Relaxed structures: In2GaAs3

The Ga and In atoms of In2GaAs3 were arranged in different patterns on the sites that they share. All patterns used one cell of 12 atoms with 6 of these sites, and the atoms and the lattice relaxed.

In2GaAs3 (P3m1), P3m1 order with 33% unlike pairs, relaxed in PBE (VASP):
{"group": "P3m1", "cell": {"a": 4.264, "c": 21.118}, "sites": [["As", "1a", 0, 0, 0.2062], ["As", "1a", 0, 0, 0.5505], ["As", "1a", 0, 0, 0.8783], ["As", "1c", "2/3", "1/3", 0.0332], ["As", "1c", "2/3", "1/3", 0.3784], ["As", "1c", "2/3", "1/3", 0.7054], ["Ga", "1a", 0, 0, 0.6691], ["Ga", "1a", 0, 0, 0.9968], ["In", "1a", 0, 0, 0.3328], ["In", "1c", "2/3", "1/3", 0.1604], ["In", "1c", "2/3", "1/3", 0.505], ["In", "1c", "2/3", "1/3", 0.8327]]}

In2GaAs3 (P63mc), relaxed in PBE (VASP):
{"group": "P6_3mc", "cell": {"a": 4.264, "c": 21.116}, "sites": [["As", "2b", "1/3", "2/3", 0.032], ["As", "2b", "1/3", "2/3", 0.3771], ["As", "2b", "1/3", "2/3", 0.705], ["Ga", "2b", "1/3", "2/3", 0.4957], ["In", "2b", "1/3", "2/3", 0.1593], ["In", "2b", "1/3", "2/3", 0.8315]]}

In2GaAs3 (P3m1), P3m1 order with 17% unlike pairs, relaxed in PBE (VASP):
{"group": "P3m1", "cell": {"a": 4.263, "c": 21.123}, "sites": [["As", "1a", 0, 0, 0.1995], ["As", "1a", 0, 0, 0.5438], ["As", "1a", 0, 0, 0.871], ["As", "1c", "2/3", "1/3", 0.0265], ["As", "1c", "2/3", "1/3", 0.3716], ["As", "1c", "2/3", "1/3", 0.7159], ["Ga", "1a", 0, 0, 0.9901], ["Ga", "1c", "2/3", "1/3", 0.8345], ["In", "1a", 0, 0, 0.326], ["In", "1a", 0, 0, 0.6705], ["In", "1c", "2/3", "1/3", 0.1537], ["In", "1c", "2/3", "1/3", 0.4983]]}
